Cubic TaZrMoRu from first principles

This crystal was built from TaNbMoRu (F-43m; itself made from Nb2WRu by substitution) by replacing Nb by Zr.

PBEsol: plane-wave DFT, gave the structure
PET-OMat-S: machine-learned potential, relaxed for itself

Computing times, on virtual CPUs of a shared Intel Xeon (Granite Rapids) server
Method | k-points | One run
PBEsol | 10×10×10 | 25 s on 1 CPU
r2SCAN | 10×10×10 | 1.7 min on 1 CPU
PET-OMat-S | n/a | under 1 s on 1 CPU
One run is the wall time to compute the 4-atom cell from scratch, at fixed geometry with those k-points, plus any analysis of its bands, orbitals and charges, which differs between methods.

The plasma energy is the unscreened one, from the bands' slopes on the Fermi surface, which was sampled on a fine grid of its own, and not on the k-mesh. It is not the plasmon's energy, which is shifted by transitions between bands. Among metals that have been measured, Drude fits to optical data mostly come within 10% of such values for simple and noble metals. They are up to about 40% lower for transition metals and their compounds, and lower still for strongly correlated ones. Spin-orbit coupling can matter with Ta: in tests on metals with 5d elements, it lowered the plasma energy by 5% typically and 17% at most. The resistivity is only the part that phonons cause in a perfect, ordered crystal, by the Boltzmann equation with harmonic phonons and no thermal expansion. In tests, half of 39 compounds measured 1.2 to 2 times PBEsol's, in part from their defects. A third measured more, carbides often several times as much, and a few somewhat less. Spin-orbit coupling is left out, and can matter with Ta: in tests with Ta, W, Re, Ir and Pt, leaving it out put the resistivity 4 to 36% low.

Method | Formation energy (eV/atom) | Volume per atom (Å³) | Resistivity from phonons at 300 K (mean over directions), in μΩ cm | Drude plasma energy (mean over directions), in eV
PBEsol | −0.085 | 16.44 | 10.8 | 5.31
PET-OMat-S | −0.071 | 17.03 | n/a | n/a

It has no band gap in PBEsol.

At 0 K, PBEsol finds no imaginary vibration in a supercell of 108 atoms.

Cubic, F-43m (No. 216), with a = 6.407 Å
Zr 4d (1/4, 1/4, 3/4)
Mo 4c (1/4, 1/4, 1/4)
Ru 4b (0, 0, 1/2)
Ta 4a (0, 0, 0)